Relaxed structures: Mn2PtPdNi4

In Mn2PtPdNi4, every Pt atom was replaced by Co or Au. Each began in the structure of Mn2PtPdNi4, and the atoms and the lattice relaxed within its symmetry.

Mn2CoPdNi4 (Pmmm), held on the lattice of Mn2PtPdNi4, spin-polarized, relaxed in PBEsol (VASP):
{"group": "Pmmm", "cell": {"a": 3.625, "b": 3.653, "c": 7.279}, "sites": [["Co", "1d", 0.5, 0, 0.5], ["Mn", "2q", 0, 0, 0.2607], ["Ni", "1b", 0.5, 0, 0], ["Ni", "1g", 0, 0.5, 0.5], ["Ni", "2t", 0.5, 0.5, 0.2599], ["Pd", "1e", 0, 0.5, 0]]}
